Relaxed structures: NaBiS2

A uniaxial stress strained NaBiS2 along [110]. Positive strain is tensile. The atoms and the rest of the lattice relaxed, so that the only stress is the imposed one.

NaBiS2 (I41/amd), -0.5% uniaxial strain along [110], relaxed in PBEsol (Quantum ESPRESSO):
{"group": "Fddd", "origin": 2, "cell": {"a": 7.914, "b": 7.976, "c": 11.623}, "sites": [["Bi", "8a", 0.125, 0.125, 0.125], ["Na", "8b", 0.125, 0.125, 0.625], ["S", "16g", 0.125, 0.125, 0.3656]]}

NaBiS2 (I41/amd), -0.5% uniaxial strain along [110], relaxed in r2SCAN (VASP):
{"group": "Fddd", "origin": 2, "cell": {"a": 7.955, "b": 8.016, "c": 11.664}, "sites": [["Bi", "8a", 0.125, 0.125, 0.125], ["Na", "8b", 0.125, 0.125, 0.625], ["S", "16g", 0.125, 0.125, 0.366]]}

NaBiS2 (I41/amd), +0.5% uniaxial strain along [110], relaxed in PBEsol (Quantum ESPRESSO):
{"group": "Fddd", "origin": 2, "cell": {"a": 7.932, "b": 7.993, "c": 11.612}, "sites": [["Bi", "8b", 0.125, 0.125, 0.625], ["Na", "8a", 0.125, 0.125, 0.125], ["S", "16g", 0.125, 0.125, 0.3842]]}

NaBiS2 (I41/amd), +0.5% uniaxial strain along [110], relaxed in r2SCAN (VASP):
{"group": "Fddd", "origin": 2, "cell": {"a": 7.973, "b": 8.035, "c": 11.653}, "sites": [["Bi", "8b", 0.125, 0.125, 0.625], ["Na", "8a", 0.125, 0.125, 0.125], ["S", "16g", 0.125, 0.125, 0.3838]]}

NaBiS2 (I41/amd), +1% uniaxial strain along [110], relaxed in PBEsol (Quantum ESPRESSO):
{"group": "Fddd", "origin": 2, "cell": {"a": 7.91, "b": 8.033, "c": 11.607}, "sites": [["Bi", "8b", 0.125, 0.125, 0.625], ["Na", "8a", 0.125, 0.125, 0.125], ["S", "16g", 0.125, 0.125, 0.3841]]}

NaBiS2 (I41/amd), +1% uniaxial strain along [110], relaxed in r2SCAN (VASP):
{"group": "Fddd", "origin": 2, "cell": {"a": 7.951, "b": 8.075, "c": 11.646}, "sites": [["Bi", "8b", 0.125, 0.125, 0.625], ["Na", "8a", 0.125, 0.125, 0.125], ["S", "16g", 0.125, 0.125, 0.3837]]}

NaBiS2 (I41/amd), +1% uniaxial strain along [110], other dimensions held, relaxed in PBEsol (Quantum ESPRESSO):
{"group": "Fddd", "origin": 2, "cell": {"a": 7.954, "b": 8.033, "c": 11.618}, "sites": [["Bi", "8b", 0.125, 0.125, 0.625], ["Na", "8a", 0.125, 0.125, 0.125], ["S", "16g", 0.125, 0.125, 0.3843]]}

NaBiS2 (I41/amd), +1% uniaxial strain along [110], other dimensions held, relaxed in r2SCAN (VASP):
{"group": "Fddd", "origin": 2, "cell": {"a": 7.995, "b": 8.075, "c": 11.658}, "sites": [["Bi", "8b", 0.125, 0.125, 0.625], ["Na", "8a", 0.125, 0.125, 0.125], ["S", "16g", 0.125, 0.125, 0.3839]]}
